Relaxed structures: Sr2Sc2O5

In Sr2Sc2O5, every Sc atom was replaced by Al, Y or Sb. Each began in the structure of Sr2Sc2O5, and the atoms and the lattice relaxed within its symmetry.

Sr2Sc2O5 (C2/m), relaxed in N12 (VASP):
{"group": "C2/m", "cell": {"a": 11.463, "b": 4.1, "c": 6.054, "beta": 112.96}, "sites": [["O", "2a", 0, 0, 0], ["O", "4i", 0.1497, 0, 0.5538], ["O", "4i", 0.1631, 0.5, 0.935], ["Sc", "4i", 0.1443, 0, 0.8688], ["Sr", "4i", 0.1143, 0.5, 0.3126]]}

Sr2Sc2O5 (C2/m), relaxed in AM05 (VASP):
{"group": "C2/m", "cell": {"a": 11.523, "b": 4.128, "c": 6.09, "beta": 113.3}, "sites": [["O", "2a", 0, 0, 0], ["O", "4i", 0.1496, 0, 0.5523], ["O", "4i", 0.1628, 0.5, 0.9339], ["Sc", "4i", 0.1441, 0, 0.8678], ["Sr", "4i", 0.1147, 0.5, 0.3118]]}

Sr2Sc2O5 (C2/m), relaxed in HISS (our DFT code):
{"group": "C2/m", "cell": {"a": 11.456, "b": 4.121, "c": 6.108, "beta": 114.68}, "sites": [["O", "2a", 0, 0, 0], ["O", "4i", 0.1471, 0, 0.5493], ["O", "4i", 0.1614, 0.5, 0.9288], ["Sc", "4i", 0.1413, 0, 0.8629], ["Sr", "4i", 0.1148, 0.5, 0.3097]]}

Sr2Al2O5 (C2/m), relaxed in AM05 (VASP):
{"group": "C2/m", "cell": {"a": 10.435, "b": 3.814, "c": 5.977, "beta": 104.4}, "sites": [["Al", "4i", 0.1522, 0, 0.8939], ["O", "2a", 0, 0, 0], ["O", "4i", 0.1457, 0, 0.5955], ["O", "4i", 0.1719, 0.5, 0.944], ["Sr", "4i", 0.105, 0.5, 0.329]]}

Sr2Y2O5 (C2/m), relaxed in PBEsol (our DFT code):
{"group": "C2/m", "cell": {"a": 12.01, "b": 4.153, "c": 6.928, "beta": 125.04}, "sites": [["O", "2a", 0, 0, 0], ["O", "4i", 0.1223, 0, 0.7453], ["O", "4i", 0.1519, 0.5, 0.3658], ["Sr", "4i", 0.1284, 0.5, 0.9856], ["Y", "4i", 0.1099, 0, 0.41]]}

Sr2Y2O5 (C2/m), relaxed in r2SCAN (our DFT code):
{"group": "C2/m", "cell": {"a": 12.082, "b": 4.19, "c": 6.972, "beta": 125.09}, "sites": [["O", "2a", 0, 0, 0], ["O", "4i", 0.1224, 0, 0.745], ["O", "4i", 0.1512, 0.5, 0.367], ["Sr", "4i", 0.128, 0.5, 0.9845], ["Y", "4i", 0.11, 0, 0.41]]}

Sr2Y2O5 (C2/m), relaxed in AM05 (VASP):
{"group": "C2/m", "cell": {"a": 12.046, "b": 4.164, "c": 6.95, "beta": 125.05}, "sites": [["O", "2a", 0, 0, 0], ["O", "4i", 0.1218, 0, 0.7441], ["O", "4i", 0.152, 0.5, 0.367], ["Sr", "4i", 0.1285, 0.5, 0.986], ["Y", "4i", 0.1099, 0, 0.4102]]}

Sr2Sb2O5 (C2/m), relaxed in PBEsol (our DFT code):
{"group": "C2/m", "cell": {"a": 13.462, "b": 3.758, "c": 6.976, "beta": 117.41}, "sites": [["O", "2a", 0, 0, 0], ["O", "4i", 0.1783, 0, 0.7954], ["O", "4i", 0.1871, 0.5, 0.4089], ["Sb", "4i", 0.1358, 0, 0.485], ["Sr", "4i", 0.1178, 0.5, 0.9733]]}

Sr2Sb2O5 (C2/m), relaxed in r2SCAN (our DFT code):
{"group": "C2/m", "cell": {"a": 13.553, "b": 3.775, "c": 7.054, "beta": 116.2}, "sites": [["O", "2a", 0, 0, 0], ["O", "4i", 0.182, 0, 0.7961], ["O", "4i", 0.1889, 0.5, 0.4196], ["Sb", "4i", 0.1397, 0, 0.4936], ["Sr", "4i", 0.117, 0.5, 0.9726]]}

Sr2Sb2O5 (C2/m), relaxed in N12 (VASP):
{"group": "C2/m", "cell": {"a": 13.467, "b": 3.757, "c": 7.019, "beta": 115.65}, "sites": [["O", "2a", 0, 0, 0], ["O", "4i", 0.1807, 0, 0.7967], ["O", "4i", 0.1893, 0.5, 0.4179], ["Sb", "4i", 0.1406, 0, 0.4954], ["Sr", "4i", 0.1186, 0.5, 0.9779]]}

Sr2Sb2O5 (C2/m), relaxed in AM05 (VASP):
{"group": "C2/m", "cell": {"a": 13.53, "b": 3.78, "c": 7.045, "beta": 116.32}, "sites": [["O", "2a", 0, 0, 0], ["O", "4i", 0.18, 0, 0.7966], ["O", "4i", 0.1884, 0.5, 0.4151], ["Sb", "4i", 0.1388, 0, 0.4915], ["Sr", "4i", 0.1181, 0.5, 0.9758]]}

Sr2Sb2O5 (C2/m), relaxed in HISS (our DFT code):
{"group": "C2/m", "cell": {"a": 13.06, "b": 3.857, "c": 7.325, "beta": 113.03}, "sites": [["O", "2a", 0, 0, 0], ["O", "4i", 0.1925, 0, 0.7984], ["O", "4i", 0.2074, 0.5, 0.5301], ["Sb", "4i", 0.1479, 0, 0.5161], ["Sr", "4i", 0.1148, 0.5, 0.9515]]}

Sr2Sb2O5 (C2/m), relaxed in LDA (SIESTA) (doubtful: it relaxed to a cell whose proportions differ from the given one's by over 8%):
{"group": "C2/m", "cell": {"a": 13.314, "b": 3.764, "c": 6.835, "beta": 120.26}, "sites": [["O", "2a", 0, 0, 0], ["O", "4i", 0.1709, 0, 0.7923], ["O", "4i", 0.1845, 0.5, 0.3931], ["Sb", "4i", 0.1262, 0, 0.4617], ["Sr", "4i", 0.1192, 0.5, 0.9702]]}

Sr2Y2O5 (C2/m), held on the lattice of Sr2Sc2O5, relaxed in HSE06 (our DFT code):
{"group": "C2/m", "cell": {"a": 11.532, "b": 4.126, "c": 6.096, "beta": 113.22}, "sites": [["O", "2a", 0, 0, 0], ["O", "4i", 0.1373, 0, 0.4955], ["O", "4i", 0.1631, 0.5, 0.9336], ["Sr", "4i", 0.1206, 0.5, 0.2953], ["Y", "4i", 0.1284, 0, 0.832]]}

Sr2Y2O5 (C2/m), held on the lattice of Sr2Sc2O5, relaxed in PBEsol (our DFT code):
{"group": "C2/m", "cell": {"a": 11.432, "b": 4.12, "c": 6.071, "beta": 114.32}, "sites": [["O", "2a", 0, 0, 0], ["O", "4i", 0.1349, 0, 0.4898], ["O", "4i", 0.1618, 0.5, 0.9311], ["Sr", "4i", 0.1211, 0.5, 0.2926], ["Y", "4i", 0.1259, 0, 0.8276]]}

Sr2Y2O5 (C2/m), held on the lattice of Sr2Sc2O5, relaxed in r2SCAN (our DFT code):
{"group": "C2/m", "cell": {"a": 11.485, "b": 4.149, "c": 6.102, "beta": 114.14}, "sites": [["O", "2a", 0, 0, 0], ["O", "4i", 0.1348, 0, 0.4905], ["O", "4i", 0.1615, 0.5, 0.9282], ["Sr", "4i", 0.121, 0.5, 0.2928], ["Y", "4i", 0.1259, 0, 0.8277]]}

Sr2Y2O5 (C2/m), held on the lattice of Sr2Sc2O5, relaxed in AM05 (VASP):
{"group": "C2/m", "cell": {"a": 11.522, "b": 4.128, "c": 6.091, "beta": 113.33}, "sites": [["O", "2a", 0, 0, 0], ["O", "4i", 0.138, 0, 0.4966], ["O", "4i", 0.1632, 0.5, 0.9349], ["Sr", "4i", 0.1203, 0.5, 0.2959], ["Y", "4i", 0.129, 0, 0.8331]]}
